Relaxed structures: RuSi

Biaxial strain was applied to RuSi in the (110) plane. Positive strain is tensile. The atoms and the rest of the lattice relaxed, so that the only stress is the imposed one.

RuSi (P213), -0.75% biaxial strain in the (110) plane, relaxed in PBE (Quantum ESPRESSO):
{"group": "P2_1", "cell": {"a": 4.73, "b": 4.699, "c": 4.73, "beta": 90.75}, "sites": [["Ru", "2a", 0.1205, 0.8692, 0.3689], ["Ru", "2a", 0.3793, 0.6297, 0.8701], ["Si", "2a", 0.0879, 0.3393, 0.1633], ["Si", "2a", 0.4124, 0.1617, 0.6621]]}

RuSi (P213), +0.75% biaxial strain in the (110) plane, relaxed in PBE (Quantum ESPRESSO):
{"group": "P2_1", "cell": {"a": 4.739, "b": 4.77, "c": 4.74, "beta": 90.74}, "sites": [["Ru", "2a", 0.1208, 0.3711, 0.8715], ["Ru", "2a", 0.379, 0.1278, 0.3725], ["Si", "2a", 0.0876, 0.8367, 0.6627], ["Si", "2a", 0.4127, 0.6644, 0.1614]]}

RuSi (P213), +1.5% biaxial strain in the (110) plane, relaxed in PBE (Quantum ESPRESSO):
{"group": "P2_1", "cell": {"a": 4.746, "b": 4.805, "c": 4.747, "beta": 91.42}, "sites": [["Ru", "2a", 0.1211, 0.3717, 0.8723], ["Ru", "2a", 0.3786, 0.1261, 0.3744], ["Si", "2a", 0.0874, 0.836, 0.6629], ["Si", "2a", 0.413, 0.6662, 0.1604]]}

RuSi (P213), +1.5% biaxial strain in the (110) plane, other dimensions held, relaxed in PBE (Quantum ESPRESSO):
{"group": "P2_1", "cell": {"a": 4.77, "b": 4.805, "c": 4.77, "beta": 90.85}, "sites": [["Ru", "2a", 0.1226, 0.3731, 0.8734], ["Ru", "2a", 0.3771, 0.1257, 0.3746], ["Si", "2a", 0.0867, 0.8358, 0.6634], ["Si", "2a", 0.4135, 0.6654, 0.162]]}
